Relaxed structures: In2AlAs2Sb

In In2AlAs2Sb, one Al atom in 4 was replaced by Mg, Cd or Hg. All runs used one cell of 24 atoms, in which the atoms and the lattice relaxed.

In2AlAs2Sb (P3m1), relaxed in SCAN (VASP):
{"group": "P3m1", "cell": {"a": 4.327, "c": 10.559}, "sites": [["Al", "1b", "1/3", "2/3", 0.9035], ["As", "1a", 0, 0, 0.3399], ["As", "1b", "1/3", "2/3", 0.6716], ["In", "1a", 0, 0, 0.5894], ["In", "1c", "2/3", "1/3", 0.2566], ["Sb", "1c", "2/3", "1/3", 0.9891]]}

In2AlAs2Sb (P3m1), relaxed in LDA (SIESTA):
{"group": "P3m1", "cell": {"a": 4.306, "c": 10.503}, "sites": [["Al", "1c", "2/3", "1/3", 0.0954], ["As", "1b", "1/3", "2/3", 0.6607], ["As", "1c", "2/3", "1/3", 0.3282], ["In", "1a", 0, 0, 0.7438], ["In", "1b", "1/3", "2/3", 0.4112], ["Sb", "1a", 0, 0, 0.0106]]}

Mg substituting for Al in In2AlAs2Sb (P3m1), 1 in 4, relaxed in PBEsol (VASP):
{"group": "P3m1", "cell": {"a": 8.646, "c": 10.685}, "sites": [["Al", "3d", 0.0014, 0.5007, 0.0972], ["As", "1a", 0, 0, 0.3403], ["As", "1b", "1/3", "2/3", 0.6517], ["As", "3d", 0.3358, 0.1679, 0.6623], ["As", "3d", 0.501, 0.002, 0.3275], ["In", "1b", "1/3", "2/3", 0.4054], ["In", "1c", "2/3", "1/3", 0.7481], ["In", "3d", 0.1684, 0.3369, 0.7406], ["In", "3d", 0.3331, 0.1665, 0.4155], ["Mg", "1a", 0, 0, 0.1027], ["Sb", "1c", "2/3", "1/3", 0.0119], ["Sb", "3d", 0.1709, 0.3418, 0.0035]]}

Mg substituting for Al in In2AlAs2Sb (P3m1), 1 in 4, relaxed in LDA (SIESTA):
{"group": "P3m1", "cell": {"a": 8.595, "c": 10.631}, "sites": [["Al", "3d", 0.0012, 0.5006, 0.0965], ["As", "1a", 0, 0, 0.3403], ["As", "1b", "1/3", "2/3", 0.6522], ["As", "3d", 0.3361, 0.168, 0.6623], ["As", "3d", 0.5009, 0.0018, 0.327], ["In", "1b", "1/3", "2/3", 0.4061], ["In", "1c", "2/3", "1/3", 0.749], ["In", "3d", 0.1682, 0.3365, 0.7411], ["In", "3d", 0.3335, 0.1668, 0.4154], ["Mg", "1a", 0, 0, 0.1026], ["Sb", "1c", "2/3", "1/3", 0.0121], ["Sb", "3d", 0.1709, 0.3419, 0.0035]]}

Cd substituting for Al in In2AlAs2Sb (P3m1), 1 in 4, relaxed in PBEsol (VASP):
{"group": "P3m1", "cell": {"a": 8.644, "c": 10.702}, "sites": [["Al", "3d", 0.5004, 0.0007, 0.0989], ["As", "1a", 0, 0, 0.3387], ["As", "1b", "1/3", "2/3", 0.6516], ["As", "3d", 0.3354, 0.1677, 0.6624], ["As", "3d", 0.501, 0.002, 0.3283], ["Cd", "1a", 0, 0, 0.0983], ["In", "1b", "1/3", "2/3", 0.406], ["In", "1c", "2/3", "1/3", 0.7471], ["In", "3d", 0.1685, 0.337, 0.7405], ["In", "3d", 0.3329, 0.1665, 0.4158], ["Sb", "1c", "2/3", "1/3", 0.0107], ["Sb", "3d", 0.1722, 0.3444, 0.0034]]}

Cd substituting for Al in In2AlAs2Sb (P3m1), 1 in 4, relaxed in LDA (SIESTA):
{"group": "P3m1", "cell": {"a": 8.598, "c": 10.632}, "sites": [["Al", "3d", 0.5003, 0.0005, 0.0976], ["As", "1a", 0, 0, 0.3386], ["As", "1b", "1/3", "2/3", 0.6525], ["As", "3d", 0.3354, 0.1677, 0.6624], ["As", "3d", 0.5009, 0.0018, 0.3277], ["Cd", "1a", 0, 0, 0.0983], ["In", "1b", "1/3", "2/3", 0.4065], ["In", "1c", "2/3", "1/3", 0.7477], ["In", "3d", 0.1683, 0.3365, 0.7413], ["In", "3d", 0.3333, 0.1666, 0.4154], ["Sb", "1c", "2/3", "1/3", 0.0111], ["Sb", "3d", 0.1718, 0.3435, 0.004]]}

Hg substituting for Al in In2AlAs2Sb (P3m1), 1 in 4, relaxed in PBEsol (VASP):
{"group": "P3m1", "cell": {"a": 8.644, "c": 10.706}, "sites": [["Al", "3d", 0.5008, 0.0017, 0.0993], ["As", "1a", 0, 0, 0.3384], ["As", "1b", "1/3", "2/3", 0.6516], ["As", "3d", 0.3352, 0.1676, 0.6625], ["As", "3d", 0.501, 0.002, 0.3285], ["Hg", "1a", 0, 0, 0.0972], ["In", "1b", "1/3", "2/3", 0.4061], ["In", "1c", "2/3", "1/3", 0.7467], ["In", "3d", 0.1685, 0.337, 0.7404], ["In", "3d", 0.3332, 0.1666, 0.4158], ["Sb", "1c", "2/3", "1/3", 0.0103], ["Sb", "3d", 0.1726, 0.3452, 0.0034]]}

Hg substituting for Al in In2AlAs2Sb (P3m1), 1 in 4, relaxed in SCAN (VASP):
{"group": "P3m1", "cell": {"a": 8.641, "c": 10.686}, "sites": [["Al", "3d", 0.5016, 0.0033, 0.0999], ["As", "1a", 0, 0, 0.3334], ["As", "1b", "1/3", "2/3", 0.6488], ["As", "3d", 0.333, 0.1665, 0.6637], ["As", "3d", 0.502, 0.004, 0.329], ["Hg", "1a", 0, 0, 0.0912], ["In", "1b", "1/3", "2/3", 0.4019], ["In", "1c", "2/3", "1/3", 0.7434], ["In", "3d", 0.1701, 0.3401, 0.7425], ["In", "3d", 0.3289, 0.1644, 0.4173], ["Sb", "1c", "2/3", "1/3", 0.0082], ["Sb", "3d", 0.1729, 0.3458, 0.0054]]}

Hg substituting for Al in In2AlAs2Sb (P3m1), 1 in 4, relaxed in LDA (SIESTA):
{"group": "P3m1", "cell": {"a": 8.595, "c": 10.647}, "sites": [["Al", "3d", 0.5008, 0.0015, 0.0982], ["As", "1a", 0, 0, 0.3392], ["As", "1b", "1/3", "2/3", 0.6522], ["As", "3d", 0.3353, 0.1677, 0.6625], ["As", "3d", 0.5009, 0.0017, 0.3278], ["Hg", "1a", 0, 0, 0.098], ["In", "1b", "1/3", "2/3", 0.4067], ["In", "1c", "2/3", "1/3", 0.7474], ["In", "3d", 0.1684, 0.3367, 0.7409], ["In", "3d", 0.3339, 0.1669, 0.4158], ["Sb", "1c", "2/3", "1/3", 0.0104], ["Sb", "3d", 0.1724, 0.3448, 0.0034]]}
